Relaxed structures: BaAu4As2

Films of BaAu4As2 with (100) faces were cut to different thicknesses. Each has the bulk's composition, and bare surfaces. Indices refer to the conventional cell of the ordered crystal (C2/m). The in-plane lattice was held at the bulk's, and all atoms relaxed.

The (100) surface of BaAu4As2 (C2/m), 4.0 Å film, relaxed in r2SCAN:
7
Lattice="6.415 0 0 0 6.7488 0 0 0 16.3294" pbc="T T F"
Au 2.543 0 6.817
As 0.082 0 7.326
Au 5.105 2.044 8.165
Ba 1.897 3.374 8.165
Au 5.105 4.705 8.165
As 3.712 0 9.003
Au 1.251 0 9.512

The (100) surface of BaAu4As2 (C2/m), 4.0 Å film, relaxed in PBEsol:
7
Lattice="6.1649 0 0 0 6.6127 0 0 0 16.3294" pbc="T T F"
Au 2.636 0 6.932
As 0.12 0 7.059
Au 4.906 1.938 8.165
Ba 1.823 3.306 8.165
Au 4.906 4.675 8.165
As 3.526 0 9.27
Au 1.011 0 9.398

The (100) surface of BaAu4As2 (C2/m), 8.0 Å film, relaxed in r2SCAN:
14
Lattice="6.415 0 0 0 6.7488 0 0 0 20.3205" pbc="T T F"
As 5.037 0 6.573
Au 1.087 0 7.486
Au 5.543 2.012 8.002
Au 5.543 4.737 8.002
As 3.333 0 8.449
Ba 2.32 3.374 8.51
Au 0.008 0 10.014
Au 5.683 3.374 10.306
Ba 3.371 0 11.811
As 2.359 3.374 11.872
Au 0.148 1.362 12.318
Au 0.148 5.387 12.318
Au 4.605 3.374 12.835
As 0.654 3.374 13.747

The (100) surface of BaAu4As2 (C2/m), 8.0 Å film, relaxed in PBEsol:
14
Lattice="6.1649 0 0 0 6.6127 0 0 0 20.3205" pbc="T T F"
As 4.915 0 6.475
Au 1.096 0 7.436
Au 5.201 1.952 8.04
Au 5.201 4.66 8.04
As 3.297 0 8.523
Ba 2.145 3.306 8.485
Au 0.067 0 9.977
Au 5.403 3.306 10.344
Ba 3.325 0 11.835
As 2.173 3.306 11.798
Au 0.268 1.354 12.281
Au 0.268 5.259 12.281
Au 4.373 3.306 12.884
As 0.555 3.306 13.845
